Relaxed structures: CdZn2S3

One point defect at a time was put into CdZn2S3: S vacancy (next to 3 Cd and 1 Zn); Zn vacancy (site 1 of 2); Cd vacancy. The perfect cell has 24 atoms. Its lattice was held, and the atoms relaxed.

A neutral S vacancy (next to 3 Cd and 1 Zn) in CdZn2S3 (P3m1), 24-atom cell, relaxed in r2SCAN (VASP):
{"group": "P3m1", "cell": {"a": 7.819, "c": 9.702}, "sites": [["Cd", "1c", "2/3", "1/3", 0.3326], ["Cd", "3d", 0.202, 0.404, 0.3277], ["S", "1a", 0, 0, 0.9138], ["S", "1c", "2/3", "1/3", 0.6006], ["S", "3d", 0.1683, 0.3366, 0.5976], ["S", "3d", 0.3192, 0.1596, 0.2423], ["S", "3d", 0.5016, 0.0032, 0.9221], ["Zn", "1a", 0, 0, 0.6673], ["Zn", "1b", "1/3", "2/3", 0.9485], ["Zn", "3d", 0.3254, 0.1627, 0.0038], ["Zn", "3d", 0.5001, 0.0003, 0.6752]]}

A neutral S vacancy (next to 3 Cd and 1 Zn) in CdZn2S3 (P3m1), 24-atom cell, relaxed in PBE (VASP):
{"group": "P3m1", "cell": {"a": 7.904, "c": 9.785}, "sites": [["Cd", "1c", "2/3", "1/3", 0.3308], ["Cd", "3d", 0.2008, 0.4015, 0.3289], ["S", "1a", 0, 0, 0.9139], ["S", "1c", "2/3", "1/3", 0.5994], ["S", "3d", 0.1683, 0.3366, 0.598], ["S", "3d", 0.3197, 0.1599, 0.2424], ["S", "3d", 0.5016, 0.0032, 0.9219], ["Zn", "1a", 0, 0, 0.667], ["Zn", "1b", "1/3", "2/3", 0.9487], ["Zn", "3d", 0.3247, 0.1624, 0.0037], ["Zn", "3d", 0.5004, 0.0008, 0.6749]]}

A neutral Zn vacancy (site 1 of 2) in CdZn2S3 (P3m1), 24-atom cell, relaxed in r2SCAN (VASP):
{"group": "P3m1", "cell": {"a": 7.819, "c": 9.702}, "sites": [["Cd", "1c", "2/3", "1/3", 0.3353], ["Cd", "3d", 0.1748, 0.3497, 0.3382], ["S", "1a", 0, 0, 0.9171], ["S", "1b", "1/3", "2/3", 0.209], ["S", "1c", "2/3", "1/3", 0.5966], ["S", "3d", 0.1673, 0.3346, 0.6001], ["S", "3d", 0.3287, 0.1644, 0.2312], ["S", "3d", 0.5031, 0.0062, 0.9178], ["Zn", "1a", 0, 0, 0.6759], ["Zn", "3d", 0.3382, 0.1691, 0.9895], ["Zn", "3d", 0.5009, 0.0018, 0.6814]]}

A neutral Zn vacancy (site 1 of 2) in CdZn2S3 (P3m1), 24-atom cell, relaxed in PBE (VASP):
{"group": "P3m1", "cell": {"a": 7.904, "c": 9.785}, "sites": [["Cd", "1c", "2/3", "1/3", 0.3349], ["Cd", "3d", 0.1745, 0.3489, 0.3379], ["S", "1a", 0, 0, 0.9178], ["S", "1b", "1/3", "2/3", 0.2118], ["S", "1c", "2/3", "1/3", 0.5959], ["S", "3d", 0.1671, 0.3343, 0.5997], ["S", "3d", 0.3291, 0.1645, 0.2321], ["S", "3d", 0.5036, 0.0071, 0.9173], ["Zn", "1a", 0, 0, 0.6762], ["Zn", "3d", 0.3389, 0.1694, 0.9899], ["Zn", "3d", 0.5008, 0.0016, 0.6806]]}

A neutral Cd vacancy in CdZn2S3 (P3m1), 24-atom cell, spin-polarized, relaxed in r2SCAN (VASP):
{"group": "P3m1", "cell": {"a": 7.819, "c": 9.702}, "sites": [["Cd", "3d", 0.0096, 0.5048, 0.3326], ["S", "1a", 0, 0, 0.5957], ["S", "1b", "1/3", "2/3", 0.9207], ["S", "1c", "2/3", "1/3", 0.2295], ["S", "3d", 0.0003, 0.5001, 0.5974], ["S", "3d", 0.1521, 0.3043, 0.2362], ["S", "3d", 0.3325, 0.1662, 0.9148], ["Zn", "1b", "1/3", "2/3", 0.6765], ["Zn", "1c", "2/3", "1/3", 0.9887], ["Zn", "3d", 0.1656, 0.3312, 0.9987], ["Zn", "3d", 0.326, 0.163, 0.6706]]}

A neutral Cd vacancy in CdZn2S3 (P3m1), 24-atom cell, spin-polarized, relaxed in PBE (VASP):
{"group": "P3m1", "cell": {"a": 7.904, "c": 9.785}, "sites": [["Cd", "3d", 0.0095, 0.5048, 0.332], ["S", "1a", 0, 0, 0.5963], ["S", "1b", "1/3", "2/3", 0.9201], ["S", "1c", "2/3", "1/3", 0.2304], ["S", "3d", 0.0001, 0.5, 0.5968], ["S", "3d", 0.153, 0.306, 0.2365], ["S", "3d", 0.3326, 0.1663, 0.9152], ["Zn", "1b", "1/3", "2/3", 0.6757], ["Zn", "1c", "2/3", "1/3", 0.989], ["Zn", "3d", 0.1658, 0.3317, 0.999], ["Zn", "3d", 0.3255, 0.1628, 0.6706]]}
